Relaxed structures: AlP

Hydrostatic pressure was applied to AlP. The atoms and the lattice relaxed at each pressure.

AlP (P63mc), relaxed in r2SCAN (VASP):
{"group": "P6_3mc", "cell": {"a": 3.862, "c": 6.346}, "sites": [["Al", "2b", "1/3", "2/3", 0.0001], ["P", "2b", "1/3", "2/3", 0.3747]]}

AlP (P63mc), relaxed in AM05 (ABINIT):
{"group": "P6_3mc", "cell": {"a": 3.87, "c": 6.347}, "sites": [["Al", "2b", "1/3", "2/3", 0.9999], ["P", "2b", "1/3", "2/3", 0.3749]]}

AlP (P63mc), at 1.5 GPa, relaxed in r2SCAN (VASP):
{"group": "P6_3mc", "cell": {"a": 3.841, "c": 6.313}, "sites": [["Al", "2b", "1/3", "2/3", 0.0001], ["P", "2b", "1/3", "2/3", 0.3747]]}

AlP (P63mc), at 1.5 GPa, relaxed in AM05 (ABINIT):
{"group": "P6_3mc", "cell": {"a": 3.848, "c": 6.313}, "sites": [["Al", "2b", "1/3", "2/3", 0.9999], ["P", "2b", "1/3", "2/3", 0.3749]]}

AlP (P63mc), at 3 GPa, relaxed in r2SCAN (VASP):
{"group": "P6_3mc", "cell": {"a": 3.822, "c": 6.282}, "sites": [["Al", "2b", "1/3", "2/3", 0.0002], ["P", "2b", "1/3", "2/3", 0.3746]]}

AlP (P63mc), at 3 GPa, relaxed in AM05 (ABINIT):
{"group": "P6_3mc", "cell": {"a": 3.827, "c": 6.28}, "sites": [["Al", "2b", "1/3", "2/3", 0], ["P", "2b", "1/3", "2/3", 0.3748]]}

AlP (P63mc), at 6 GPa, relaxed in r2SCAN (VASP):
{"group": "P6_3mc", "cell": {"a": 3.786, "c": 6.227}, "sites": [["Al", "2b", "1/3", "2/3", 0.0002], ["P", "2b", "1/3", "2/3", 0.3746]]}

AlP (P63mc), at 6 GPa, relaxed in PBEsol (Quantum ESPRESSO):
{"group": "P6_3mc", "cell": {"a": 3.78, "c": 6.213}, "sites": [["Al", "2b", "1/3", "2/3", 0.0002], ["P", "2b", "1/3", "2/3", 0.3746]]}

AlP (P63mc), at 6 GPa, relaxed in AM05 (ABINIT):
{"group": "P6_3mc", "cell": {"a": 3.79, "c": 6.221}, "sites": [["Al", "2b", "1/3", "2/3", 0], ["P", "2b", "1/3", "2/3", 0.3748]]}
